Relaxed structures: Ba3Hf2MnO9

In Ba3Hf2MnO9, a fraction x of the Hf atoms was replaced by Ti. Every composition used one cell of 15 atoms with 2 of these sites, and the atoms and the lattice relaxed.

Ba3Hf2MnO9 (P-3m1), spin-polarized, relaxed in rMS-RPBEl (VASP):
{"group": "P-3m1", "cell": {"a": 5.787, "c": 7.096}, "sites": [["Ba", "1a", 0, 0, 0], ["Ba", "2d", "1/3", "2/3", 0.3376], ["Hf", "2d", "1/3", "2/3", 0.8261], ["Mn", "1b", 0, 0, 0.5], ["O", "3e", 0, 0.5, 0], ["O", "6i", 0.1601, 0.3203, 0.6585]]}

Ba3HfTiMnO9 (P3m1), spin-polarized, relaxed in rMS-RPBEl (VASP):
{"group": "P3m1", "cell": {"a": 5.714, "c": 7.008}, "sites": [["Ba", "1a", 0, 0, 0.993], ["Ba", "1b", "1/3", "2/3", 0.3412], ["Ba", "1c", "2/3", "1/3", 0.6654], ["Hf", "1c", "2/3", "1/3", 0.1706], ["Mn", "1a", 0, 0, 0.5027], ["O", "3d", 0.0074, 0.5037, 0.9945], ["O", "3d", 0.164, 0.328, 0.6635], ["O", "3d", 0.3204, 0.1602, 0.3414], ["Ti", "1b", "1/3", "2/3", 0.829]]}
